Relaxed structures: ScNbO4

In ScNbO4, one Nb atom in 4 was replaced by Mn, Fe or Te. All runs used one cell of 24 atoms, in which the atoms and the lattice relaxed.

Mn substituting for Nb in ScNbO4 (P2/c), 1 in 4, spin-polarized, relaxed in HSE06:
24
Lattice="-4.6469 0 -5.0166 4.9095 0 -5.1171 4.7782 -5.5906 -0.0503" pbc="T T T"
Nb 2.575 -3.774 -8.952
Sc 0.23 -1.026 -8.867
O 3.855 -4.908 -8.17
O 3.655 -2.217 -7.913
O 1.518 -3.384 -7.34
O 1.304 -0.618 -7.127
Sc 4.908 -4.559 -6.427
Nb 2.553 -1.772 -6.359
O -1.059 -0.747 -5.59
O 3.803 -0.618 -5.59
O 3.589 -3.384 -5.378
O -1.236 -3.342 -5.423
O 1.451 -2.217 -4.805
O 6.299 -2.149 -4.838
O 5.98 -4.972 -4.663
O 1.251 -4.908 -4.548
Nb 2.531 -3.774 -3.765
Sc 0.098 -1.064 -3.8
O 3.773 -4.972 -3.038
O 3.455 -2.149 -2.863
O 1.433 -3.342 -2.177
O 1.256 -0.747 -2.01
Sc 4.846 -4.559 -1.273
Mn 2.422 -1.885 -1.292

Mn substituting for Nb in ScNbO4 (P2/c), 1 in 4, spin-polarized, relaxed in PBEsol:
24
Lattice="-4.6306 0 -4.9886 4.9174 0 -5.1119 4.774 -5.5687 -0.0616" pbc="T T T"
Nb 2.6 -3.771 -8.94
Sc 0.251 -1.041 -8.838
O 3.877 -4.911 -8.15
O 3.689 -2.224 -7.89
O 1.518 -3.359 -7.336
O 1.319 -0.597 -7.114
Sc 4.917 -4.527 -6.422
Nb 2.566 -1.763 -6.344
O -1.044 -0.744 -5.585
O 3.814 -0.597 -5.573
O 3.614 -3.359 -5.352
O -1.227 -3.33 -5.41
O 1.444 -2.224 -4.797
O 6.313 -2.126 -4.844
O 5.973 -4.974 -4.672
O 1.256 -4.911 -4.538
Sc 0.108 -1.067 -3.788
Nb 2.533 -3.771 -3.747
O 3.79 -4.974 -3.027
O 3.45 -2.126 -2.854
O 1.442 -3.33 -2.165
O 1.259 -0.744 -1.991
Sc 4.846 -4.527 -1.276
Mn 2.423 -1.825 -1.293

Mn substituting for Nb in ScNbO4 (P2/c), 1 in 4, spin-polarized, relaxed in r2SCAN:
24
Lattice="-4.6506 0 -5.0187 4.924 0 -5.129 4.7873 -5.5939 -0.0552" pbc="T T T"
Nb 2.591 -3.788 -8.976
Sc 0.239 -1.04 -8.879
O 3.871 -4.925 -8.181
O 3.684 -2.229 -7.921
O 1.516 -3.378 -7.364
O 1.317 -0.605 -7.147
Sc 4.919 -4.553 -6.444
Nb 2.564 -1.767 -6.37
O -1.057 -0.747 -5.604
O 3.812 -0.605 -5.593
O 3.613 -3.378 -5.376
O -1.235 -3.346 -5.434
O 6.319 -2.141 -4.855
O 1.445 -2.229 -4.818
O 5.99 -4.99 -4.685
O 1.258 -4.925 -4.558
Nb 2.537 -3.788 -3.764
Sc 0.102 -1.07 -3.805
O 3.79 -4.99 -3.036
O 3.461 -2.141 -2.866
O 1.44 -3.346 -2.177
O 1.262 -0.747 -2.007
Sc 4.86 -4.553 -1.278
Mn 2.428 -1.845 -1.296

Fe substituting for Nb in ScNbO4 (P2/c), 1 in 4, spin-polarized, relaxed in HSE06:
24
Lattice="-4.6276 0 -4.9861 4.9047 0 -5.1011 4.7662 -5.5897 -0.0575" pbc="T T T"
Nb 2.6 -3.791 -8.926
Sc 0.242 -1.038 -8.826
O 3.865 -4.923 -8.148
O 3.657 -2.229 -7.883
O 1.516 -3.359 -7.339
O 1.312 -0.609 -7.1
Sc 4.874 -4.568 -6.39
Nb 2.556 -1.766 -6.333
O -1.094 -0.726 -5.555
O 3.8 -0.609 -5.567
O -1.21 -3.333 -5.4
O 3.597 -3.359 -5.327
O 6.298 -2.152 -4.863
O 1.456 -2.229 -4.784
O 5.969 -4.976 -4.661
O 1.247 -4.923 -4.519
Sc 0.104 -1.074 -3.783
Nb 2.512 -3.791 -3.741
O 3.771 -4.976 -3.019
O 3.443 -2.152 -2.817
O 1.418 -3.333 -2.166
O 1.302 -0.726 -2.011
Sc 4.866 -4.568 -1.291
Fe 2.418 -1.871 -1.29

Fe substituting for Nb in ScNbO4 (P2/c), 1 in 4, spin-polarized, relaxed in PBEsol:
24
Lattice="-4.6306 0 -4.9697 4.9145 0 -5.0905 4.7726 -5.5619 -0.0604" pbc="T T T"
Nb 2.611 -3.784 -8.907
Sc 0.248 -1.061 -8.803
O 3.878 -4.925 -8.122
O 3.681 -2.233 -7.856
O 1.505 -3.325 -7.335
O 1.315 -0.585 -7.09
Sc 4.88 -4.535 -6.378
Nb 2.564 -1.747 -6.318
O -1.082 -0.7 -5.533
O 3.812 -0.585 -5.546
O -1.204 -3.309 -5.385
O 3.623 -3.325 -5.3
O 6.314 -2.137 -4.855
O 1.447 -2.233 -4.78
O 5.974 -4.971 -4.663
O 1.249 -4.925 -4.513
Sc 0.106 -1.075 -3.773
Nb 2.516 -3.784 -3.728
O 3.784 -4.971 -3.003
O 3.444 -2.137 -2.81
O 1.417 -3.309 -2.16
O 1.295 -0.7 -2.012
Sc 4.878 -4.535 -1.288
Fe 2.422 -1.851 -1.288

Fe substituting for Nb in ScNbO4 (P2/c), 1 in 4, spin-polarized, relaxed in r2SCAN:
24
Lattice="-4.6448 0 -4.9952 4.9223 0 -5.1098 4.7835 -5.5897 -0.0573" pbc="T T T"
Nb 2.61 -3.802 -8.945
Sc 0.243 -1.058 -8.842
O 3.879 -4.938 -8.156
O 3.68 -2.238 -7.889
O 1.508 -3.348 -7.364
O 1.318 -0.594 -7.121
Sc 4.886 -4.561 -6.401
Nb 2.565 -1.754 -6.344
O -1.094 -0.711 -5.559
O 3.813 -0.594 -5.568
O -1.21 -3.329 -5.41
O 3.622 -3.348 -5.325
O 6.321 -2.15 -4.874
O 1.45 -2.238 -4.8
O 5.989 -4.99 -4.678
O 1.251 -4.938 -4.532
Sc 0.104 -1.08 -3.789
Nb 2.521 -3.802 -3.744
O 3.786 -4.99 -3.016
O 3.454 -2.15 -2.82
O 1.418 -3.329 -2.169
O 1.302 -0.711 -2.019
Sc 4.889 -4.561 -1.292
Fe 2.426 -1.862 -1.292

Te substituting for Nb in ScNbO4 (P2/c), 1 in 4, spin-polarized, relaxed in HSE06:
24
Lattice="-4.7058 0 -5.1128 4.9011 0 -5.1498 4.8035 -5.6999 -0.0185" pbc="T T T"
Sc 0.171 -0.982 -8.98
Nb 2.543 -3.885 -8.95
O 3.825 -5.027 -8.187
O 3.588 -2.234 -8.019
O 1.498 -3.464 -7.364
O 1.275 -0.662 -7.217
Sc 4.911 -4.706 -6.428
Nb 2.524 -1.807 -6.423
O 3.773 -0.662 -5.63
O -1.011 -0.631 -5.586
O 3.55 -3.464 -5.483
O -1.245 -3.465 -5.421
O 1.459 -2.234 -4.828
O 6.234 -2.239 -4.771
O 1.223 -5.027 -4.66
O 6.026 -5.023 -4.67
Nb 2.504 -3.885 -3.897
Sc 0.073 -1.046 -3.848
O 3.728 -5.023 -3.064
O 3.52 -2.239 -2.963
O 1.392 -3.465 -2.276
O 1.158 -0.631 -2.111
Sc 4.842 -4.706 -1.306
Te 2.426 -1.89 -1.292

Te substituting for Nb in ScNbO4 (P2/c), 1 in 4, spin-polarized, relaxed in PBEsol:
24
Lattice="-4.7099 0 -5.1063 4.8987 0 -5.1372 4.8043 -5.6883 -0.0155" pbc="T T T"
Sc 0.165 -0.973 -8.963
Nb 2.529 -3.884 -8.927
O 3.825 -5.028 -8.162
O 3.588 -2.233 -8.006
O 1.485 -3.449 -7.34
O 1.266 -0.644 -7.211
Sc 4.908 -4.695 -6.414
Nb 2.52 -1.794 -6.41
O -1.018 -0.612 -5.564
O 3.775 -0.644 -5.609
O 3.556 -3.449 -5.48
O -1.243 -3.454 -5.412
O 1.453 -2.233 -4.814
O 6.216 -2.245 -4.752
O 1.216 -5.028 -4.658
O 6.017 -5.03 -4.666
Nb 2.512 -3.884 -3.893
Sc 0.071 -1.055 -3.841
O 3.734 -5.03 -3.047
O 3.534 -2.245 -2.961
O 1.385 -3.454 -2.271
O 1.16 -0.612 -2.119
Sc 4.842 -4.695 -1.3
Te 2.426 -1.888 -1.288

Te substituting for Nb in ScNbO4 (P2/c), 1 in 4, spin-polarized, relaxed in r2SCAN:
24
Lattice="-4.7233 0 -5.1255 4.9121 0 -5.1561 4.8177 -5.7083 -0.0153" pbc="T T T"
Nb 2.541 -3.9 -8.965
Sc 0.165 -0.986 -8.996
O 3.831 -5.043 -8.194
O 3.599 -2.24 -8.031
O 1.489 -3.464 -7.376
O 1.273 -0.65 -7.237
Sc 4.921 -4.708 -6.437
Nb 2.527 -1.798 -6.434
O -1.022 -0.625 -5.591
O 3.78 -0.65 -5.63
O 3.565 -3.464 -5.491
O -1.248 -3.467 -5.432
O 1.455 -2.24 -4.836
O 6.242 -2.246 -4.778
O 1.222 -5.043 -4.673
O 6.037 -5.044 -4.682
Nb 2.513 -3.9 -3.903
Sc 0.071 -1.055 -3.856
O 3.74 -5.044 -3.06
O 3.535 -2.246 -2.964
O 1.389 -3.467 -2.279
O 1.164 -0.625 -2.12
Sc 4.856 -4.708 -1.304
Te 2.432 -1.887 -1.293
